Crystal record: HfSnPt2Te8 (P2/m)

HfSnPt2Te8 was built from HfSnPt2Se8 (P2/m; itself made from PtSe2 by substitution) by replacing Se by Te.

VASP relaxed the cell in r2SCAN+rVV10, with PBE PAW potentials (Sn_d, Te, Hf_pv, Pt), a 450 eV cutoff, Gaussian smearing of 0.1 eV. That geometry also served for LDA (GPAW). A copy was also relaxed with rev-vdW-DF2 (VASP).

Computing times, on virtual CPUs of a shared Intel Xeon server
Method | k-points | One run
r2SCAN+rVV10 (VASP) | 5×8×3 | not given
rev-vdW-DF2 (VASP) | 5×8×3 | not given
LDA (GPAW) | 5×8×3 | 3 min on 6 CPUs
rSCAN (VASP) | 5×8×3 | not given
One run is the wall time to compute the 12-atom cell from scratch, at fixed geometry with those k-points, plus any analysis of its bands, orbitals and charges, which differs between methods.

A machine-learned potential finds that this structure, once disturbed, distorts and gains at least 12 meV per atom. The density of states is a broadened average over interpolated bands, and can be 20% or more from the value at the Fermi level itself.

The crystal is monoclinic (P2/m). Its primitive cell in JSON:
{"lattice_angstrom": [[6.9611, 0.0, -0.0441], [0.0, 4.0501, 0.0], [-0.0718, 0.0, 12.3553]], "species": ["Te", "Te", "Te", "Te", "Te", "Te", "Te", "Te", "Sn", "Hf", "Pt", "Pt"], "fractional": [[0.8554, 0.5, 0.6218], [0.1427, 0.5, 0.8809], [0.8573, 0.5, 0.1191], [0.1446, 0.5, 0.3782], [0.3244, 0.0, 0.6337], [0.6861, 0.0, 0.8646], [0.3139, 0.0, 0.1354], [0.6756, 0.0, 0.3663], [0.5, 0.5, 0.0], [0.5, 0.5, 0.5], [0.0, 0.0, 0.0], [0.0, 0.0, 0.5]]}

Method | Formation energy (eV/atom) | Volume per atom (Å³) | Density of states within 0.4 eV of E_F (states/eV per atom)
r2SCAN+rVV10 | −0.434 | 29.03 | 0.31
rev-vdW-DF2 | −0.352 | 28.34 | 0.42
LDA | n/a | n/a | 0.41

It has no band gap in r2SCAN+rVV10.